Relaxed structures from a DFT study of Ba on Zr's site in ZrO2 (P21/c)

They can include metastable forms and reference structures, such as a clean host or a free molecule. Learned potentials proposed many of the starting structures, and made any amorphous part.

A periodic cell (BaO96Zr47, charge -1, atomic moments summing to 0.9 μB), relaxed in r2SCAN:
144
Lattice="-4.2916 10.4506 -5.2504 -4.2916 -10.4506 -5.2504 -6.8758 0 10.5295" pbc="T T T"
O -8.942 -1.517 -7.705
O -6.944 -4.384 -7.049
Zr -10.326 -0.211 -6.785
O -6.839 0.848 -6.753
Zr -8.124 -2.857 -6.349
Zr -8.106 2.362 -6.341
O -6.345 -1.784 -6.126
O -6.358 3.476 -6.073
O -4.606 -9.109 -5.504
O -4.528 -3.949 -5.365
O -4.529 6.421 -5.368
O -9.69 1.248 -5.305
O -4.476 1.3 -5.285
O -9.188 -1.268 -5.12
O -7.366 -3.473 -4.403
O -7.406 6.958 -4.43
O -7.416 1.831 -4.32
Zr -5.561 -7.685 -4.15
Zr -5.696 8.022 -4.167
Zr -10.762 -2.387 -4.145
Zr -5.633 -2.4 -4.149
Zr -5.641 2.843 -4.128
Zr -8.51 -5.036 -3.724
Zr -3.385 -5.014 -3.723
Zr -8.542 0.222 -3.714
Zr -3.376 0.244 -3.693
Zr -8.561 5.429 -3.727
Zr -3.402 5.426 -3.731
O -6.775 -6.118 -3.457
O -6.79 -0.833 -3.483
O -6.798 4.392 -3.453
O -11.946 -0.867 -3.407
O -4.982 6.493 -2.761
O -10.09 -3.888 -2.743
O -4.977 -3.882 -2.749
O -10.131 1.338 -2.693
O -4.986 1.354 -2.715
O -5.042 -9.05 -2.628
O -4.421 -6.561 -2.53
O -9.623 -1.352 -2.511
O -4.508 -1.342 -2.515
O -9.607 3.87 -2.514
O -4.476 3.871 -2.515
O -7.783 -4.408 -1.791
O -2.654 -4.357 -1.794
O -7.818 0.823 -1.758
O -2.664 0.874 -1.807
O -7.803 6.087 -1.786
O -12.962 0.833 -1.722
Zr -6.035 -5.48 -1.536
Zr -11.201 -0.225 -1.497
Zr -6.052 -0.206 -1.521
Zr -6.061 5.011 -1.526
Zr -8.927 -2.835 -1.127
Zr -3.863 -2.83 -1.11
Zr -8.971 2.386 -1.083
Zr -3.815 2.408 -1.082
Zr -8.958 7.641 -1.088
O -7.205 -1.786 -0.86
O -7.213 -7.006 -0.822
O -12.443 -1.719 -0.76
O -2.246 -1.68 -0.823
O -7.223 3.446 -0.839
O -2.095 3.493 -0.836
O -7.246 8.717 -0.791
O -10.512 -3.997 -0.131
O -5.429 -3.979 -0.107
O -10.561 1.261 -0.068
O -5.397 1.269 -0.102
O -10.538 6.515 -0.092
O -5.394 6.484 -0.112
O -10.029 -6.496 0.119
O -4.899 -6.504 0.104
O -10.028 -1.308 0.09
O -4.944 -1.263 0.123
O -10.008 3.991 0.116
O -4.914 3.955 0.113
O -8.239 -3.457 0.837
O -8.238 1.757 0.846
O -3.067 1.752 0.834
O -13.382 2.107 0.84
O -8.215 6.985 0.848
O -8.217 -8.689 0.862
O -13.433 -3.367 0.904
Zr -11.567 -2.569 1.007
Zr -6.464 -7.638 1.111
Zr -6.496 -2.386 1.111
Zr -6.487 2.816 1.1
Zr -11.617 2.887 1.111
Ba -14.294 -0.012 1.446
Zr -9.349 -5.039 1.541
Zr -9.447 0.232 1.545
Zr -4.249 0.217 1.527
Zr -9.391 5.46 1.55
O -7.608 -6.051 1.771
O -2.54 -0.865 1.796
O -7.671 -0.84 1.786
O -7.648 4.369 1.795
O -12.737 4.497 1.784
O -12.072 -0.813 1.91
O -10.944 -3.873 2.533
O -5.819 -3.868 2.517
O -5.831 1.345 2.513
O -10.966 6.603 2.534
O -10.952 1.431 2.598
O -10.477 -6.553 2.748
O -5.352 -1.346 2.742
O -5.324 3.862 2.732
O -10.461 3.938 2.776
O -10.297 -1.296 2.866
O -8.631 -4.376 3.473
O -3.528 0.831 3.471
O -8.639 0.885 3.464
O -8.625 6.088 3.488
Zr -6.863 -5.427 3.734
Zr -6.919 -0.202 3.722
Zr -6.894 4.984 3.705
Zr -12.079 -5.449 3.754
Zr -12.082 5.003 3.751
Zr -12.008 -0.166 3.925
Zr -9.883 7.618 4.134
Zr -9.804 -8.013 4.171
Zr -9.797 -2.876 4.21
Zr -9.811 2.433 4.181
Zr -4.662 2.38 4.156
O -7.999 -6.972 4.338
O -8.083 -1.748 4.44
O -8.057 3.472 4.429
O -6.238 1.272 5.136
O -11.134 8.969 5.159
O -10.93 -6.453 5.364
O -10.917 -1.258 5.439
O -5.763 -1.251 5.362
O -10.907 3.937 5.402
O -9.083 -3.447 6.11
O -9.045 1.757 6.106
Zr -7.324 -2.376 6.361
Zr -7.317 2.831 6.368
Zr -5.103 0.219 6.792
O -8.494 4.4 7.045
O -8.525 -0.857 7.069
O -6.657 1.349 7.738
O -6.176 -1.331 7.955
Zr -7.799 -0.216 8.983

A periodic cell (BaO96Zr47, charge +1, atomic moments summing to 0.9 μB), relaxed in r2SCAN:
144
Lattice="-4.2916 10.4506 -5.2504 -4.2916 -10.4506 -5.2504 -6.8758 0 10.5295" pbc="T T T"
O -8.863 -1.454 -7.767
O -6.914 -4.308 -7.099
O -6.596 1.093 -7.085
Zr -10.305 -0.193 -6.812
Zr -8.135 -2.824 -6.38
Zr -8.11 2.466 -6.396
O -6.393 -1.605 -6.116
O -6.436 3.629 -5.958
O -4.53 -3.963 -5.382
O -4.533 6.424 -5.381
O -9.673 1.281 -5.334
O -4.46 1.266 -5.3
O -9.186 -1.255 -5.15
O -7.331 -3.486 -4.477
O -7.299 1.665 -4.528
O -7.38 6.908 -4.461
Zr -10.764 -2.372 -4.163
Zr -5.698 8.035 -4.169
Zr -5.572 -7.663 -4.146
Zr -5.639 -2.384 -4.14
Zr -5.64 2.842 -4.138
Zr -8.509 -5.014 -3.756
Zr -3.394 -4.997 -3.733
Zr -8.537 0.225 -3.741
Zr -3.375 0.244 -3.683
Zr -8.563 5.424 -3.713
Zr -3.423 5.424 -3.749
O -6.803 -6.136 -3.45
O -11.968 -0.872 -3.384
O -6.824 -0.889 -3.433
O -6.859 4.289 -3.374
O -10.09 -3.885 -2.771
O -4.979 -3.853 -2.759
O -4.986 6.512 -2.766
O -4.986 -9.04 -2.658
O -10.127 1.326 -2.698
O -4.967 1.357 -2.716
O -4.474 -6.489 -2.521
O -9.632 -1.343 -2.527
O -4.508 -1.317 -2.51
O -9.646 3.858 -2.474
O -4.471 3.893 -2.52
O -7.769 -4.35 -1.85
O -2.626 -4.294 -1.851
O -7.779 0.896 -1.829
O -2.612 0.931 -1.845
O -7.782 6.111 -1.813
O -12.997 0.864 -1.666
Zr -6.066 -5.449 -1.531
Zr -11.21 -0.212 -1.502
Zr -6.053 -0.207 -1.516
Zr -6.063 5.005 -1.522
Zr -8.923 -2.814 -1.149
Zr -3.863 -2.825 -1.111
Zr -8.966 2.374 -1.075
Zr -3.813 2.415 -1.097
Zr -8.956 7.624 -1.102
O -7.252 -6.935 -0.768
O -12.48 -1.679 -0.751
O -7.226 -1.748 -0.827
O -2.272 -1.634 -0.799
O -7.259 3.483 -0.793
O -2.088 3.528 -0.829
O -7.248 8.744 -0.791
O -12.443 3.356 -0.626
O -10.49 -3.999 -0.167
O -5.424 -3.976 -0.108
O -5.379 1.28 -0.113
O -10.529 6.476 -0.099
O -5.381 6.507 -0.132
O -10.601 1.26 -0.037
O -10.029 -6.493 0.102
O -4.902 -6.52 0.114
O -10.029 -1.319 0.077
O -4.946 -1.267 0.125
O -4.914 3.959 0.099
O -10.059 3.948 0.172
O -8.201 -8.732 0.837
O -8.203 -3.516 0.811
O -8.215 1.714 0.814
O -3.021 1.717 0.783
O -8.205 6.98 0.828
O -13.442 -3.39 0.858
Zr -11.586 -2.62 0.936
Zr -6.47 -7.658 1.11
Zr -6.476 -2.408 1.117
Zr -6.473 2.815 1.094
Ba -14.184 -0.025 1.295
Zr -11.547 2.89 1.263
Zr -9.332 -5.038 1.515
Zr -9.4 0.203 1.523
Zr -4.236 0.217 1.512
Zr -9.367 5.475 1.543
O -7.655 -0.878 1.791
O -2.544 -0.889 1.819
O -7.662 4.343 1.801
O -12.769 4.443 1.791
O -7.702 -6.199 1.915
O -12.009 -0.897 1.928
O -13.414 2.159 2.421
O -10.91 -3.859 2.501
O -5.85 -3.925 2.533
O -5.812 1.33 2.497
O -10.958 6.59 2.52
O -10.875 1.385 2.6
O -10.527 -6.536 2.698
O -5.33 -1.368 2.734
O -5.319 3.861 2.712
O -10.471 3.918 2.785
O -10.214 -1.265 2.935
O -8.591 0.89 3.445
O -3.484 0.884 3.428
O -8.637 -4.451 3.488
O -8.608 6.106 3.463
Zr -12.115 -5.42 3.736
Zr -6.894 -0.215 3.711
Zr -6.872 4.987 3.675
Zr -6.913 -5.512 3.798
Zr -12.101 5.021 3.76
Zr -11.844 -0.252 3.91
Zr -9.921 -7.966 4.001
Zr -4.657 2.38 4.142
Zr -9.891 7.608 4.112
Zr -9.76 -2.926 4.208
Zr -9.777 2.405 4.191
O -8.069 -1.765 4.436
O -8.064 3.493 4.418
O -11.365 -9.071 5.009
O -6.224 1.27 5.111
O -11.143 8.971 5.144
O -10.876 -6.505 5.37
O -5.759 -1.262 5.359
O -10.916 3.911 5.396
O -10.879 -1.308 5.453
O -9.049 -3.496 6.078
O -9.023 1.728 6.073
Zr -7.318 -2.386 6.349
Zr -7.336 2.849 6.314
Zr -5.106 0.204 6.771
O -8.521 4.399 7.034
O -8.541 -0.896 7.088
O -6.665 1.363 7.684
O -6.186 -1.327 7.945
Zr -7.811 -0.235 8.962

A periodic cell (BaO96Zr47, charge +2), relaxed in r2SCAN:
144
Lattice="-4.2916 10.4506 -5.2504 -4.2916 -10.4506 -5.2504 -6.8758 0 10.5295" pbc="T T T"
O -8.885 -1.489 -7.742
O -6.959 -4.348 -7.066
O -6.821 0.934 -6.869
Zr -10.307 -0.203 -6.8
Zr -8.153 -2.848 -6.338
Zr -8.145 2.362 -6.337
O -6.405 -1.707 -6.083
O -6.417 3.512 -5.987
O -4.556 -3.883 -5.377
O -4.557 6.411 -5.382
O -9.692 1.242 -5.281
O -4.485 1.32 -5.227
O -9.193 -1.272 -5.122
O -7.361 -3.492 -4.418
O -7.395 6.911 -4.449
O -7.386 1.758 -4.347
Zr -5.706 8.021 -4.15
Zr -5.546 -7.626 -4.086
Zr -10.762 -2.387 -4.145
Zr -5.646 -2.404 -4.118
Zr -5.664 2.842 -4.089
Zr -8.515 -5.031 -3.732
Zr -3.415 -5.023 -3.728
Zr -8.542 0.201 -3.7
Zr -3.381 0.232 -3.654
Zr -8.565 5.417 -3.712
Zr -3.454 5.404 -3.722
O -6.79 -6.141 -3.424
O -11.992 -0.901 -3.353
O -6.79 -0.844 -3.445
O -6.832 4.353 -3.399
O -10.084 -3.905 -2.755
O -5.011 6.497 -2.751
O -4.972 -3.901 -2.746
O -10.133 1.316 -2.673
O -4.942 1.339 -2.67
O -5.085 -9.052 -2.605
O -4.446 -6.543 -2.501
O -9.638 -1.358 -2.508
O -4.505 -1.35 -2.478
O -9.635 3.853 -2.477
O -4.479 3.874 -2.502
O -2.613 -4.335 -1.85
O -7.772 -4.394 -1.811
O -2.559 0.908 -1.805
O -7.81 6.09 -1.782
O -7.807 0.824 -1.747
O -12.96 0.894 -1.701
Zr -6.057 -5.483 -1.502
Zr -11.208 -0.226 -1.505
Zr -6.033 -0.211 -1.494
Zr -6.069 5.01 -1.51
Zr -3.869 -2.86 -1.103
Zr -8.89 -2.832 -1.147
Zr -8.944 2.371 -1.096
Zr -3.785 2.407 -1.057
Zr -8.947 7.643 -1.096
O -7.25 -6.982 -0.766
O -7.205 -1.775 -0.837
O -2.252 -1.691 -0.799
O -7.228 3.444 -0.818
O -2.068 3.49 -0.821
O -7.255 8.731 -0.769
O -12.542 -1.627 -0.673
O -12.354 3.446 -0.683
O -10.464 -4.061 -0.182
O -5.432 -3.983 -0.098
O -5.374 1.271 -0.078
O -10.529 6.494 -0.096
O -5.405 6.487 -0.106
O -10.605 1.262 -0.041
O -10.049 -6.525 0.106
O -4.927 -6.519 0.138
O -10.067 -1.345 0.095
O -4.941 -1.277 0.141
O -4.904 3.948 0.114
O -10.011 3.98 0.162
O -8.214 -3.502 0.813
Zr -11.593 -2.757 0.818
O -2.999 1.705 0.817
O -8.246 1.756 0.839
O -14.4 2 0.787
O -8.213 6.992 0.843
O -8.226 -8.736 0.865
O -13.491 -3.376 0.892
Zr -6.47 -7.673 1.126
Zr -6.483 -2.407 1.12
Zr -6.459 2.8 1.098
Zr -11.464 2.929 1.183
Ba -13.983 -0.299 1.448
Zr -9.32 -5.055 1.52
Zr -9.399 0.241 1.509
Zr -4.234 0.213 1.537
Zr -9.341 5.492 1.561
O -7.708 -0.885 1.796
O -2.566 -0.919 1.835
O -7.652 4.344 1.801
O -7.68 -6.175 1.893
O -12.887 4.176 1.874
O -11.674 -1.173 2.216
O -5.847 -3.913 2.529
O -10.9 -3.833 2.492
O -5.849 1.32 2.52
O -10.979 6.545 2.517
O -11.05 1.386 2.579
O -10.51 -6.516 2.689
O -5.379 -1.363 2.747
O -5.319 3.834 2.721
O -10.49 9.076 2.69
O -10.451 3.916 2.767
O -10.384 -1.178 2.922
O -8.67 0.885 3.422
O -8.627 -4.406 3.465
O -3.525 0.836 3.464
O -8.587 6.134 3.494
Zr -12.121 -5.408 3.737
Zr -6.929 -0.212 3.721
Zr -6.875 4.932 3.672
Zr -6.871 -5.448 3.759
Zr -12.124 4.954 3.772
Zr -9.796 -7.912 3.997
Zr -12.073 -0.109 4.065
Zr -9.942 7.578 4.121
Zr -9.803 -2.931 4.222
Zr -9.812 2.403 4.201
Zr -4.667 2.356 4.165
O -8.096 3.475 4.433
O -8.161 -1.719 4.459
O -6.259 1.255 5.143
O -11.194 -9.046 5.177
O -11.131 8.998 5.177
O -10.969 -6.341 5.293
O -5.798 -1.265 5.358
O -10.928 3.919 5.399
O -10.929 -1.257 5.491
O -9.022 -3.591 6.045
O -9.026 1.689 6.071
Zr -7.32 -2.426 6.327
Zr -7.349 2.83 6.345
Zr -5.122 0.202 6.79
O -8.531 4.396 7.037
O -8.572 -0.973 7.127
O -6.685 1.347 7.765
Zr -7.824 -0.332 8.93

A periodic cell (BaO48Zr23, charge +2), relaxed in HSE06:
72
Lattice="6.0144 -5.2253 -5.2696 6.0144 5.2253 -5.2696 3.4302 0 10.5104" pbc="T T T"
O 8.519 0.871 -7.079
Zr 10.291 -0.243 -6.932
O 9.076 -1.755 -5.964
O 11.005 1.149 -5.415
O 6.148 -1.139 -5.247
O 11.47 -1.277 -5.144
O 7.05 -3.236 -4.534
Zr 9.887 2.486 -4.471
O 8.015 1.807 -4.447
Zr 9.997 -2.249 -4.155
Zr 4.746 -2.387 -4.101
Zr 6.867 0.2 -3.778
Zr 12.151 0.241 -3.732
O 8.622 -0.928 -3.454
O 5.324 1.252 -2.773
O 10.598 1.412 -2.782
O 5.2 -3.83 -2.641
O 5.865 -1.324 -2.562
O 10.985 -1.262 -2.543
O 5.703 3.726 -2.529
O 7.697 0.915 -1.892
O 12.936 0.933 -1.869
O 7.813 -4.275 -1.726
O 2.521 0.922 -1.749
Zr 9.369 -0.199 -1.553
Zr 4.266 -0.238 -1.534
Zr 6.532 -2.851 -1.192
Zr 6.486 2.357 -1.144
O 8.201 -1.674 -0.816
O 8.185 3.544 -0.848
O 2.919 -1.619 -0.681
O 4.873 1.272 -0.109
O 10.088 1.293 -0.147
O 5.377 -1.341 0.045
O 10.494 -1.233 0.097
O 7.251 1.698 0.731
O 7.25 -3.488 0.773
O 12.479 1.64 0.754
Zr 8.976 2.794 1.042
Zr 8.915 -2.341 1.084
Ba 1.5 -0.295 1.381
Zr 11.201 0.22 1.502
Zr 6.031 0.274 1.471
O 7.679 -0.892 1.829
O 7.779 4.278 1.841
O 12.81 -1.002 1.861
O 3.798 -1.157 2.19
O 9.641 -3.866 2.501
O 9.615 1.344 2.457
O 4.41 1.425 2.502
O 10.031 -1.277 2.677
O 10.109 3.86 2.685
O 5.055 -1.147 2.892
O 6.774 0.983 3.346
Zr 8.537 4.915 3.648
Zr 8.433 -0.178 3.709
Zr 10.802 -2.66 3.967
Zr 3.404 -0.087 4.015
Zr 10.686 2.364 4.074
Zr 5.706 -2.901 4.219
Zr 5.598 2.446 4.163
O 7.261 -1.658 4.502
O 7.18 3.603 4.479
O 9.403 -3.789 5.145
O 9.162 1.284 5.088
O 9.477 3.804 5.142
O 4.084 1.344 5.243
O 4.51 -1.247 5.447
O 6.414 1.639 6.012
Zr 8.059 2.789 6.313
Zr 5.224 0.214 6.857
O 6.891 -0.972 7.182

A periodic cell (BaO48Zr23, charge +1, net moment 1 μB), relaxed in HSE06:
72
Lattice="6.0144 -5.2253 -5.2696 6.0144 5.2253 -5.2696 3.4302 0 10.5104" pbc="T T T"
O 8.491 0.81 -7.074
Zr 10.228 -0.289 -6.84
O 8.982 -1.891 -5.914
O 10.952 1.203 -5.437
O 6.288 -1.34 -5.166
O 11.384 -1.282 -5.149
O 7.986 1.856 -4.459
Zr 9.847 2.59 -4.399
Zr 4.737 -2.464 -4.148
Zr 9.899 -2.303 -4.067
Zr 6.878 0.204 -3.781
Zr 12.109 0.236 -3.794
O 8.708 -0.713 -3.53
O 8.022 -3.09 -2.954
O 5.3 1.279 -2.767
O 10.557 1.412 -2.795
O 5.26 -3.862 -2.671
O 5.812 -1.295 -2.582
O 10.951 -1.277 -2.53
O 5.671 3.748 -2.505
O 12.898 0.957 -1.965
O 8.006 -4.117 -1.919
O 7.67 0.951 -1.9
O 2.449 0.858 -1.739
Zr 4.222 -0.235 -1.555
Zr 9.362 -0.157 -1.563
Zr 14.532 -0.243 -1.605
Zr 6.494 -2.776 -1.244
Zr 6.441 2.366 -1.139
O 8.168 3.627 -0.871
O 2.938 -1.696 -0.791
O 8.152 -1.594 -0.807
O 10.08 1.289 -0.169
O 4.861 1.254 -0.107
O 5.395 -1.344 0.005
O 10.482 -1.265 0.091
O 7.288 -3.583 0.612
O 12.465 1.606 0.739
O 7.255 1.692 0.71
Zr 8.906 -2.371 1.013
Zr 8.942 2.816 1.047
Ba 1.243 -0.076 1.282
Zr 6.024 0.227 1.466
Zr 11.193 0.191 1.49
O 7.7 -0.932 1.814
O 7.728 4.267 1.823
O 12.796 -1.027 1.901
O 3.465 -0.92 1.901
O 9.635 -3.875 2.391
O 9.625 1.335 2.435
O 4.567 1.406 2.517
O 10.022 -1.324 2.67
O 10.078 3.871 2.663
O 5.22 -1.216 2.915
O 6.873 0.985 3.347
Zr 8.447 -0.226 3.699
Zr 3.589 -0.242 3.867
Zr 10.66 -2.743 3.957
Zr 5.63 2.43 4.148
Zr 10.688 2.354 4.06
Zr 5.698 -2.906 4.177
O 7.32 -1.696 4.508
O 7.143 3.668 4.515
O 9.247 -3.875 4.965
O 9.184 1.165 5.102
O 4.112 1.271 5.145
O 9.445 3.709 5.1
O 4.542 -1.306 5.408
O 6.409 1.642 6.015
Zr 8.036 2.787 6.329
Zr 5.213 0.185 6.81
O 6.886 -0.967 7.122

A periodic cell (BaO48Zr23), relaxed in HSE06:
72
Lattice="6.0144 -5.2253 -5.2696 6.0144 5.2253 -5.2696 3.4302 0 10.5104" pbc="T T T"
O 8.453 0.764 -7.039
Zr 10.203 -0.265 -6.788
O 8.98 -1.909 -5.906
O 10.939 1.227 -5.402
O 6.319 -1.339 -5.147
O 11.369 -1.277 -5.127
O 8.003 1.88 -4.436
Zr 9.852 2.737 -4.267
Zr 9.889 -2.329 -4.064
Zr 6.903 0.225 -3.776
Zr 12.075 0.251 -3.794
O 8.717 -0.718 -3.531
O 8.028 -3.093 -2.93
O 5.304 1.284 -2.769
O 10.529 1.378 -2.779
O 5.225 -3.838 -2.636
O 5.807 -1.287 -2.571
O 10.943 -1.306 -2.525
O 5.622 3.737 -2.453
O 12.878 0.943 -1.957
O 8.015 -4.088 -1.886
O 7.665 0.934 -1.883
O 2.436 0.844 -1.74
Zr 14.517 -0.253 -1.626
Zr 4.206 -0.225 -1.551
Zr 9.375 -0.159 -1.561
Zr 6.475 -2.769 -1.214
Zr 6.442 2.359 -1.125
O 3.016 -1.765 -0.855
O 8.185 3.595 -0.909
O 8.156 -1.594 -0.799
O 10.087 1.284 -0.167
O 4.873 1.255 -0.106
O 5.41 -1.316 0.03
O 10.493 -1.268 0.092
O 7.273 -3.562 0.642
O 7.255 1.693 0.729
O 12.447 1.655 0.78
Zr 8.919 -2.381 1.003
Zr 8.945 2.817 1.029
Ba 1.056 -0.019 1.354
Zr 6.043 0.186 1.491
Zr 11.201 0.207 1.489
O 7.755 -0.914 1.806
O 3.243 -0.782 1.764
O 7.729 4.277 1.802
O 12.827 -0.977 1.882
O 9.632 -3.881 2.375
O 9.635 1.352 2.44
O 4.598 1.384 2.511
O 10.09 3.881 2.643
O 10.049 -1.334 2.67
O 5.262 -1.32 2.879
O 6.883 0.959 3.383
Zr 3.62 -0.301 3.728
Zr 8.484 -0.222 3.705
Zr 10.655 -2.76 3.961
Zr 5.627 2.413 4.148
Zr 10.728 2.372 4.084
Zr 5.708 -2.859 4.16
O 7.382 -1.707 4.511
O 7.145 3.654 4.505
O 9.201 -3.86 4.938
O 4.119 1.229 5.106
O 9.195 1.162 5.117
O 9.443 3.701 5.078
O 4.542 -1.316 5.375
O 6.39 1.676 6.043
Zr 8.028 2.79 6.338
Zr 8.152 -2.429 6.37
Zr 5.186 0.177 6.777
O 6.896 -0.919 7.088

A periodic cell (BaO48Zr23, charge -2), relaxed in HSE06:
72
Lattice="6.0144 -5.2253 -5.2696 6.0144 5.2253 -5.2696 3.4302 0 10.5104" pbc="T T T"
O 8.479 0.815 -7.053
Zr 10.275 -0.21 -6.83
Zr 7.361 -2.793 -6.372
Zr 7.317 2.389 -6.395
O 9.126 -1.735 -6.171
O 10.943 1.233 -5.349
O 11.432 -1.258 -5.151
O 6.257 -1.247 -5.166
O 8.083 -3.137 -4.47
O 8.031 1.865 -4.399
Zr 9.83 -2.348 -4.201
Zr 9.886 2.782 -4.185
Zr 6.912 0.215 -3.752
Zr 12.061 0.224 -3.745
O 8.719 -0.725 -3.506
O 5.32 1.256 -2.773
O 10.488 1.361 -2.736
O 5.213 -3.783 -2.621
O 5.876 -1.342 -2.544
O 10.954 -1.311 -2.526
O 5.625 3.682 -2.45
O 2.499 0.83 -1.772
O 7.639 0.842 -1.804
O 12.796 0.853 -1.841
Zr 14.531 -0.22 -1.59
O 7.756 -4.372 -1.538
Zr 4.26 -0.254 -1.546
Zr 9.391 -0.199 -1.545
Zr 6.506 -2.868 -1.109
Zr 6.452 2.351 -1.096
O 8.243 -1.75 -0.851
O 8.23 3.421 -0.879
O 3.043 -1.757 -0.812
O 4.895 1.244 -0.115
O 10.067 1.271 -0.127
O 5.414 -1.289 0.074
O 10.524 -1.255 0.108
O 7.214 1.744 0.827
O 12.384 1.757 0.826
O 7.19 -3.402 0.893
Zr 8.961 -2.389 1.084
Zr 8.953 2.812 1.06
Ba 1.002 0.038 1.429
Zr 11.211 0.22 1.511
Zr 6.021 0.188 1.552
O 12.937 -0.835 1.737
O 7.819 -0.825 1.777
O 7.79 4.369 1.762
O 3.155 -0.811 1.855
O 9.658 -3.888 2.445
O 4.512 1.393 2.524
O 9.625 1.357 2.485
O 10.1 -1.344 2.721
O 10.12 3.874 2.665
O 5.23 -1.364 2.821
O 6.822 0.895 3.441
Zr 8.522 -0.226 3.716
Zr 3.438 -0.22 3.785
Zr 5.596 2.409 4.138
Zr 5.666 -2.832 4.168
O 7.205 3.542 4.419
O 7.367 -1.719 4.468
O 9.092 -3.858 4.953
O 9.199 1.209 5.124
O 9.472 3.738 5.1
O 4.091 1.274 5.163
O 4.519 -1.27 5.375
O 6.373 1.718 6.07
Zr 8.053 2.794 6.321
Zr 8.158 -2.427 6.355
Zr 5.197 0.195 6.796
O 6.934 -0.897 7.08

A periodic cell (BaO48Zr23, charge -1, net moment 1 μB), relaxed in HSE06:
72
Lattice="6.0144 -5.2253 -5.2696 6.0144 5.2253 -5.2696 3.4302 0 10.5104" pbc="T T T"
O 8.5 0.842 -7.064
Zr 10.29 -0.226 -6.87
Zr 7.359 -2.782 -6.362
O 9.127 -1.728 -6.174
O 10.949 1.22 -5.378
O 6.223 -1.26 -5.17
O 11.442 -1.255 -5.167
O 8.078 -3.122 -4.451
O 8.01 1.881 -4.391
Zr 9.883 2.648 -4.304
Zr 9.829 -2.322 -4.199
Zr 6.89 0.198 -3.749
Zr 12.085 0.208 -3.743
O 8.722 -0.696 -3.518
O 5.317 1.254 -2.769
O 5.272 -3.819 -2.654
O 10.506 1.387 -2.744
O 5.881 -1.351 -2.555
O 10.957 -1.285 -2.527
O 5.663 3.693 -2.487
O 2.504 0.833 -1.752
O 7.63 0.84 -1.803
O 12.801 0.856 -1.835
Zr 14.541 -0.214 -1.574
O 7.761 -4.386 -1.54
Zr 4.268 -0.257 -1.547
Zr 9.382 -0.193 -1.547
Zr 6.526 -2.858 -1.13
Zr 6.46 2.362 -1.105
O 8.254 -1.757 -0.861
O 8.242 3.437 -0.876
O 3.003 -1.731 -0.786
O 4.896 1.249 -0.113
O 10.06 1.268 -0.121
O 5.407 -1.309 0.055
O 10.514 -1.256 0.118
O 12.388 1.727 0.806
O 7.21 1.754 0.821
O 7.185 -3.407 0.882
Zr 8.945 -2.379 1.104
Zr 8.95 2.81 1.073
Ba 1.17 -0.018 1.414
Zr 6.001 0.237 1.523
Zr 11.198 0.205 1.523
O 12.922 -0.856 1.742
O 7.769 -0.834 1.782
O 7.801 4.376 1.762
O 3.384 -0.84 1.907
O 9.659 -3.878 2.469
O 4.492 1.429 2.544
O 9.61 1.35 2.487
O 10.075 -1.333 2.729
O 10.112 3.871 2.684
O 5.134 -1.279 2.84
O 6.797 0.9 3.425
Zr 8.487 -0.226 3.715
Zr 3.439 -0.168 3.908
Zr 5.595 2.43 4.145
Zr 10.717 2.38 4.1
Zr 5.656 -2.873 4.199
O 7.213 3.543 4.414
O 7.316 -1.721 4.451
O 9.121 -3.887 4.992
O 9.2 1.204 5.12
O 9.478 3.75 5.121
O 4.087 1.292 5.208
O 4.522 -1.268 5.412
O 6.382 1.701 6.066
Zr 8.054 2.789 6.319
Zr 8.169 -2.459 6.355
Zr 5.216 0.2 6.835
O 6.934 -0.927 7.104

A periodic cell (BaO48Zr23, charge +2), relaxed in DD-RSH-CAM:
72
Lattice="6.0144 -5.2253 -5.2696 6.0144 5.2253 -5.2696 3.4302 0 10.5104" pbc="T T T"
O 8.529 0.881 -7.106
Zr 10.284 -0.237 -6.931
O 9.066 -1.742 -5.945
O 11.011 1.16 -5.418
O 6.129 -1.14 -5.227
O 11.458 -1.273 -5.128
O 7.048 -3.256 -4.575
O 8.04 1.766 -4.488
Zr 9.892 2.49 -4.469
Zr 4.742 -2.388 -4.097
Zr 9.998 -2.24 -4.145
Zr 6.869 0.196 -3.778
Zr 12.157 0.243 -3.733
O 8.614 -0.94 -3.428
O 5.336 1.245 -2.781
O 10.621 1.415 -2.791
O 5.217 -3.837 -2.646
O 5.855 -1.329 -2.551
O 10.97 -1.256 -2.53
O 5.682 3.714 -2.516
O 7.712 0.943 -1.916
O 12.95 0.946 -1.885
O 7.847 -4.232 -1.758
O 2.537 0.937 -1.771
Zr 4.262 -0.24 -1.534
Zr 9.358 -0.2 -1.545
Zr 6.538 -2.854 -1.191
Zr 6.487 2.354 -1.138
O 8.177 -1.644 -0.787
O 8.163 3.574 -0.824
O 2.909 -1.608 -0.661
O 10.101 1.3 -0.156
O 4.892 1.275 -0.118
O 5.363 -1.34 0.053
O 10.478 -1.234 0.106
O 7.273 -3.516 0.75
O 12.489 1.628 0.736
O 7.273 1.676 0.71
Zr 8.975 2.796 1.046
Zr 8.913 -2.34 1.085
Ba 1.468 -0.289 1.401
Zr 11.204 0.219 1.498
Zr 6.045 0.277 1.473
O 12.8 -1.016 1.88
O 7.665 -0.918 1.858
O 7.761 4.25 1.869
O 3.778 -1.172 2.214
O 9.63 1.345 2.448
O 9.662 -3.868 2.484
O 4.443 1.428 2.485
O 10.021 -1.274 2.688
O 10.1 3.867 2.692
O 5.032 -1.139 2.895
O 6.791 0.995 3.332
Zr 8.526 4.905 3.648
Zr 8.432 -0.185 3.719
Zr 10.808 -2.664 3.953
Zr 3.398 -0.081 4.018
Zr 10.689 2.361 4.068
Zr 5.718 -2.905 4.215
Zr 5.607 2.445 4.16
O 7.246 -1.644 4.523
O 7.168 3.617 4.501
O 9.394 -3.776 5.122
O 9.175 1.284 5.081
O 9.468 3.792 5.143
O 4.099 1.35 5.226
O 4.489 -1.241 5.454
O 6.426 1.624 5.994
Zr 8.048 2.785 6.314
Zr 5.227 0.213 6.851
O 6.883 -0.985 7.2
